Monoclinic Cs4SnGeICl11 from first principles

This crystal was built from Cs4TiGeCl12 (R-3m; itself made from Cs2GeCl6 by substitution) by replacing Ti by Sn, then replacing 8.33% of the Cl by I in an ordered pattern.

Method
The DFT code relaxed the cell in r2SCAN, with the DFT code's soft PAW datasets, plane waves to 500 eV, Gaussian smearing of 0.02 eV. A copy was also relaxed with PBEsol.

Computing times, on virtual CPUs of a shared Intel Xeon (Granite Rapids) server
Method | k-points | One run
r2SCAN | 3×3×3 | 4.7 min on 2 CPUs
PBEsol | 3×3×3 | 4.5 min on 1 CPU
r2SCAN+D3(BJ)-ATM | 3×3×3 | 83 s on 1 CPU
One run is the wall time to compute the 18-atom cell from scratch, at fixed geometry with those k-points, plus any analysis of its bands, orbitals and charges, which differs between methods.

Spin-orbit coupling is left out of the properties listed below, though the crystal holds I. The formation energy's elemental references include the I2 molecule.

Properties
Property | Method and value
Band gap (eV) | r2SCAN gives 2.06, PBEsol gives 1.58
Formation energy (eV/atom) | r2SCAN gives −1.677, PBEsol gives −1.512
Volume per atom (Å³) | r2SCAN gives 32.86, PBEsol gives 31.61

In r2SCAN the gap is direct; the valence edge is mainly I p and Cl p.

Stability
At 0 K, the machine-learned potential PET-OMAD-S finds no imaginary vibration in a supercell of 72 atoms. Its r2SCAN energy of mixing from Cs4SnGeCl12 and Cs4SnGeI12 in the R-3m structure is +9 meV/atom.

Structure
The crystal is monoclinic (Cm). Its primitive cell in POSCAR format:
Cs4SnGeICl11
1.0
-3.7924 6.5686 0
3.67 6.4979 -0.0846
-3.5725 -2.0626 -12.0797
I Cl Sn Ge Cs
1 11 1 1 4
Direct
0.6354 0.7291 0.6349
0.8889 0.7897 0.8927
0.616 0.2274 0.6125
0.8858 0.2284 0.8888
0.3214 0.7897 0.8927
0.1567 0.2274 0.6125
0.1076 0.7848 0.1138
0.3876 0.7649 0.3791
0.1041 0.225 0.1106
0.3843 0.2314 0.3783
0.8476 0.7649 0.3791
0.6709 0.225 0.1106
0.5022 0.9956 0.4964
0.9963 0.0074 0.0013
0.1241 0.7517 0.624
0.3642 0.2716 0.8846
0.6235 0.753 0.1218
0.8835 0.2329 0.3664